Relaxed structures: Au6Cu5

In Au6Cu5, every Cu atom was replaced by Mn, Ni, Ag or Pt. Each began in the structure of Au6Cu5, and the atoms and the lattice relaxed within its symmetry.

Au6Cu5 (Immm), relaxed in PBEsol (VASP):
{"group": "Immm", "cell": {"a": 3.983, "b": 6.982, "c": 11.829}, "sites": [["Au", "4h", 0, 0.2241, 0.5], ["Au", "8l", 0, 0.2618, 0.1627], ["Cu", "2a", 0, 0, 0], ["Cu", "4i", 0, 0, 0.3213], ["Cu", "4j", 0, 0.5, 0.3421]]}

Au6Mn5 (Immm), spin-polarized, not the ground state, relaxed in PBEsol (VASP):
{"group": "Immm", "cell": {"a": 4.384, "b": 6.291, "c": 12.993}, "sites": [["Au", "4h", 0, 0.2285, 0.5], ["Au", "8l", 0, 0.2725, 0.1518], ["Mn", "2a", 0, 0, 0], ["Mn", "4i", 0, 0, 0.3158], ["Mn", "4j", 0, 0.5, 0.3365]]}

Au6Ni5 (Immm), spin-polarized, relaxed in PBEsol (VASP) (doubtful: it relaxed to a cell whose proportions differ from the given one's by over 8%):
{"group": "Immm", "cell": {"a": 4.024, "b": 6.629, "c": 11.882}, "sites": [["Au", "4h", 0, 0.2223, 0.5], ["Au", "8l", 0, 0.2646, 0.1616], ["Ni", "2a", 0, 0, 0], ["Ni", "4i", 0, 0, 0.3189], ["Ni", "4j", 0, 0.5, 0.3417]]}

Au6Ag5 (Immm), relaxed in r2SCAN (VASP):
{"group": "Immm", "cell": {"a": 3.943, "b": 8.48, "c": 12.075}, "sites": [["Ag", "2a", 0, 0, 0], ["Ag", "4i", 0, 0, 0.351], ["Ag", "4j", 0, 0.5, 0.3264], ["Au", "4h", 0, 0.2537, 0.5], ["Au", "8l", 0, 0.2506, 0.1657]]}

Au6Ag5 (Immm), relaxed in PBEsol (VASP):
{"group": "Immm", "cell": {"a": 3.912, "b": 8.317, "c": 11.961}, "sites": [["Ag", "2a", 0, 0, 0], ["Ag", "4i", 0, 0, 0.3482], ["Ag", "4j", 0, 0.5, 0.328], ["Au", "4h", 0, 0.2518, 0.5], ["Au", "8l", 0, 0.2509, 0.1656]]}

Au6Pt5 (Immm), relaxed in PBEsol (VASP):
{"group": "Immm", "cell": {"a": 4.018, "b": 7.818, "c": 11.783}, "sites": [["Au", "4h", 0, 0.2262, 0.5], ["Au", "8l", 0, 0.2609, 0.1623], ["Pt", "2a", 0, 0, 0], ["Pt", "4i", 0, 0, 0.3249], ["Pt", "4j", 0, 0.5, 0.3409]]}

Au6Ag5 (Immm), held on the lattice of Au6Cu5, relaxed in r2SCAN (VASP):
{"group": "Immm", "cell": {"a": 4.043, "b": 6.943, "c": 12.026}, "sites": [["Ag", "2a", 0, 0, 0], ["Ag", "4i", 0, 0, 0.3037], ["Ag", "4j", 0, 0.5, 0.3486], ["Au", "4h", 0, 0.1993, 0.5], ["Au", "8l", 0, 0.2794, 0.1511]]}

Au6Ag5 (Immm), held on the lattice of Au6Cu5, relaxed in PBEsol (VASP):
{"group": "Immm", "cell": {"a": 3.983, "b": 6.982, "c": 11.828}, "sites": [["Ag", "2a", 0, 0, 0], ["Ag", "4i", 0, 0, 0.3073], ["Ag", "4j", 0, 0.5, 0.3484], ["Au", "4h", 0, 0.2006, 0.5], ["Au", "8l", 0, 0.2753, 0.1537]]}
